Cubic KLaTi2O6 from first principles

This crystal was derived from KLaTi2O6 (Cm; itself made from BaTiO3 by substitution) by rearranging the K and La atoms into a pattern of space group Fm-3m.

Method
Structure relaxed by PBE in the program VASP. Also run on that structure: G0W0@PBEsol (VASP). Relaxed separately: PBE+U (Quantum ESPRESSO; U = 3 eV on Ti 3d with ortho-atomic projectors).

Computing times, on virtual CPUs of a shared server
Method | k-points | One run
PBE (VASP) | 5×5×5 | not given
PBE+U (Quantum ESPRESSO) | 5×5×5 | 2.1 min on 2 CPUs
HSE06 (VASP) | 3×3×3 | not given
G0W0@PBEsol (VASP) | 2×2×2 | not given
One run is the wall time to compute the 10-atom cell from scratch, at fixed geometry with those k-points, plus any analysis of its bands, orbitals and charges, which differs between methods.

The G0W0@PBEsol gap is rough, as its k-mesh is coarse.

Properties
Property | Method and value
Band gap (eV) | PBE gives 1.74, G0W0@PBEsol gives 3.01, PBE+U gives 2.12
Formation energy (eV/atom) | PBE gives −3.014
Volume per atom (Å³) | PBE gives 12.15, PBE+U gives 12.22
Bulk modulus (GPa) | PBE gives 176, PBE+U gives 176
Harmonic-mean electron mass (m_e) | PBE gives 0.582, PBE+U gives 0.666
Long-wavelength refractive index | PBE gives 2.60

In PBE the gap is direct; the valence edge is mainly O p; the conduction edge is mainly Ti d.

Experiment
A sample of this composition has been made, with a cell that fits Pm-3m (Daniels et al., 2018).

Stability
At 0 K, PBE finds it unstable, with imaginary vibration at the zone centre (down to 158i cm⁻¹).

Structure
{"space_group": "Fm-3m (No. 225)", "abc_angstrom": [7.863, 7.863, 7.863], "angles": [90, 90, 90], "sites": [["O", "24d", 0, 0.25, 0.25], ["K", "4a", 0, 0, 0], ["La", "4b", 0, 0, 0.5], ["Ti", "8c", 0.25, 0.25, 0.25]]}

Ti has 6 O at 1.97 Å.